Relaxed structures: Cd3Zn3S4Se2

One point defect at a time was put into Cd3Zn3S4Se2: Zn vacancy (next to 2 S and 2 Se); Se vacancy. The perfect cell has 24 atoms. Its lattice was held, and the atoms relaxed.

A neutral Zn vacancy (next to 2 S and 2 Se) in Cd3Zn3S4Se2 (P-4m2), 24-atom cell, spin-polarized, relaxed in r2SCAN:
23
Lattice="4.0201 4.0201 0 -4.0201 4.0201 0 0 4.0201 17.3625" pbc="T T T"
Zn 0 4.02 0.023
Zn 0 8.04 0.014
S 0 2.006 1.274
S 0 6.034 1.274
Cd -2.01 6.03 2.848
Cd 2.01 6.03 2.848
Se -1.992 4.02 4.539
Se 1.992 4.02 4.539
Zn 0 4.02 5.994
S 0 2.023 7.107
S 0 6.017 7.107
Cd -2.01 6.03 8.598
Cd 2.01 6.03 8.598
S -2.007 8.04 10.197
S 2.007 8.04 10.197
Zn 0 4.02 11.432
Zn 0 8.04 11.441
Se 0 6.028 12.863
Se 0 10.052 12.863
Cd -2.01 6.03 14.559
Cd 2.01 6.03 14.559
S -2.008 8.04 16.116
S 2.008 8.04 16.116

A neutral Zn vacancy (next to 2 S and 2 Se) in Cd3Zn3S4Se2 (P-4m2), 24-atom cell, spin-polarized, relaxed in PBEsol (doubtful):
23
Lattice="3.9931 3.9931 0 -3.9931 3.9931 0 0 3.9931 17.2063" pbc="T T T"
Zn 0 3.993 0.043
Zn 0 7.986 0.048
S 0 2 1.306
S 0 5.987 1.306
Cd -1.997 5.99 2.878
Cd 1.997 5.99 2.878
Se -2.087 3.993 4.577
Se 2.087 3.993 4.577
Zn 0 3.993 5.9
S 0 1.978 6.982
S 0 6.008 6.982
Cd -1.997 5.99 8.471
Cd 1.997 5.99 8.471
S -1.995 7.986 10.061
S 1.995 7.986 10.061
Zn 0 3.993 11.302
Zn 0 7.986 11.306
Se 0 5.989 12.733
Se 0 9.984 12.733
Cd -1.997 5.99 14.432
Cd 1.997 5.99 14.432
S -1.997 7.986 15.98
S 1.997 7.986 15.98

A neutral Zn vacancy (next to 2 S and 2 Se) in Cd3Zn3S4Se2 (P-4m2), 24-atom cell, spin-polarized, relaxed in r2SCAN+D3(BJ)-ATM:
23
Lattice="4.0063 4.0063 0 -4.0063 4.0063 0 0 4.0063 17.2821" pbc="T T T"
Zn 0 4.006 0.031
Zn 0 8.013 0.023
S 0 1.999 1.283
S 0 6.013 1.283
Cd -2.003 6.009 2.857
Cd 2.003 6.009 2.857
Se -1.994 4.006 4.551
Se 1.994 4.006 4.551
Zn 0 4.006 6.014
S 0 1.968 7.036
S 0 6.045 7.036
Cd -2.003 6.01 8.532
Cd 2.003 6.01 8.532
S -2.003 8.013 10.131
S 2.003 8.013 10.131
Zn 0 4.006 11.366
Zn 0 8.013 11.37
Se 0 6.009 12.794
Se 0 10.017 12.794
Cd -2.003 6.009 14.491
Cd 2.003 6.009 14.491
S -2.001 8.013 16.046
S 2.001 8.013 16.046

A neutral Se vacancy in Cd3Zn3S4Se2 (P-4m2), 24-atom cell, relaxed in r2SCAN:
23
Lattice="4.0201 4.0201 0 -4.0201 4.0201 0 0 4.0201 17.3625" pbc="T T T"
Zn -0.119 4.023 0.186
Zn 3.764 4.023 0.222
S -0.24 2.039 1.482
S -0.24 6.006 1.482
Cd -2.271 5.526 3.089
Cd 1.749 6.539 3.089
Se 2.051 4.023 4.253
Zn 0.322 8.043 5.228
Zn 0.577 4.023 6.096
S 0.144 1.93 6.921
S 0.144 6.115 6.921
Cd -1.874 6.02 8.559
Cd 2.146 6.045 8.559
S -1.984 8.043 10.129
S 2.052 8.043 10.138
Zn 0.018 4.023 11.475
Zn 0.015 8.043 11.463
Se -0.049 6.036 12.896
Se -0.049 10.049 12.896
Cd 1.941 5.998 14.661
Cd -2.079 6.067 14.661
S 1.848 8.043 16.191
S -2.186 8.043 16.275

A neutral Se vacancy in Cd3Zn3S4Se2 (P-4m2), 24-atom cell, relaxed in PBEsol:
23
Lattice="3.9931 3.9931 0 -3.9931 3.9931 0 0 3.9931 17.2063" pbc="T T T"
Zn -0.112 3.996 0.188
Zn 3.746 3.996 0.226
S -0.237 2.026 1.482
S -0.237 5.965 1.482
Cd -2.253 5.486 3.07
Cd 1.74 6.498 3.07
Se 2.044 3.996 4.203
Zn 0.327 7.989 5.183
Zn 0.569 3.996 6.038
S 0.136 1.908 6.852
S 0.136 6.083 6.852
Cd -1.871 5.984 8.472
Cd 2.122 6 8.472
S -1.97 7.989 10.033
S 2.04 7.989 10.036
Zn 0.02 3.996 11.365
Zn 0.021 7.989 11.351
Se -0.052 5.996 12.784
Se -0.052 9.981 12.784
Cd -2.069 6.027 14.533
Cd 1.924 5.957 14.533
S 1.84 7.989 16.047
S -2.167 7.989 16.135

A neutral Se vacancy in Cd3Zn3S4Se2 (P-4m2), 24-atom cell, relaxed in r2SCAN+D3(BJ)-ATM:
23
Lattice="4.0063 4.0063 0 -4.0063 4.0063 0 0 4.0063 17.2821" pbc="T T T"
Zn -0.112 4.009 0.191
Zn 3.753 4.009 0.229
S -0.233 2.033 1.484
S -0.233 5.985 1.484
Cd -2.255 5.501 3.087
Cd 1.752 6.523 3.087
Se 2.046 4.009 4.226
Zn 0.328 8.015 5.202
Zn 0.562 4.009 6.053
S 0.136 1.92 6.879
S 0.136 6.098 6.879
Cd -1.874 6.001 8.512
Cd 2.132 6.023 8.512
S -1.982 8.015 10.079
S 2.041 8.015 10.086
Zn 0.015 4.009 11.419
Zn 0.014 8.015 11.406
Se -0.049 6.016 12.836
Se -0.049 10.015 12.836
Cd -2.07 6.049 14.597
Cd 1.937 5.975 14.597
S 1.844 8.015 16.119
S -2.176 8.015 16.209
